Monoclinic Ga6Se7 from first principles

Ga6Se7 was modelled from In6Se7 (P21) by replacing In by Ga.

The geometry is from PBE (VASP, 450 eV cutoff) under symmetry constraints. Single-point runs followed with the hybrid HSE06@PBE (GPAW). Values from the machine-learned potential PET-OMAD-S follow a separate relaxation.

Computing times, on virtual CPUs of a shared server
Method | k-points | One run
PBE (VASP) | 3×5×1 | not given
r2SCAN (VASP) | 3×5×1 | not given
HSE06@PBE (GPAW) | 1×3×1 | 42 s on 4 CPUs
PET-OMAD-S | n/a | under 1 s on 1 CPU
One run is the wall time to compute the 26-atom cell from scratch, at fixed geometry with those k-points, plus any analysis of its bands, orbitals and charges, which differs between methods.

An atom moved by 1.0 Å as the cell relaxed, so its bonds may not be those that it was built with. The HSE06@PBE k-mesh misses a band edge, which was reached by a step of 0.32 eV along the PBE bands.

data_Ga6Se7
_symmetry_space_group_name_H-M 'P21/m'
_symmetry_Int_Tables_number 11
_cell_length_a 9.181
_cell_length_b 3.801
_cell_length_c 19.165
_cell_angle_alpha 90
_cell_angle_beta 100.46
_cell_angle_gamma 90
loop_
_atom_site_label
_atom_site_fract_x
_atom_site_fract_y
_atom_site_fract_z
Se1 0.8093 0.25 0.2473
Se2 0.2432 0.25 0.1916
Se3 0.5468 0.25 0.4229
Se4 0.5596 0.75 0.0952
Se5 0.1552 0.75 0.3688
Se6 0.189 0.75 0.0188
Se7 0.1558 0.25 0.5585
Ga1 0.4387 0.25 0.7538
Ga2 0.6096 0.25 0.5568
Ga3 0.0315 0.25 0.432
Ga4 0.3578 0.25 0.0802
Ga5 0.0864 0.75 0.1314
Ga6 0.1694 0.25 0.8359

Property | Method and value
Band gap (eV) | PBE gives 0.64, HSE06@PBE gives 1.19
Formation energy (eV/atom) | PBE gives −0.433, PET-OMAD-S gives −0.419
Volume per atom (Å³) | PBE gives 25.30, PET-OMAD-S gives 21.98
Bulk modulus (GPa) | PET-OMAD-S gives 33

In PBE the gap is indirect; the valence edge is mainly Se p; the conduction edge is mainly Ga s and Se p.

At 0 K, PET-OMAD-S finds no imaginary vibration in a supercell of 52 atoms.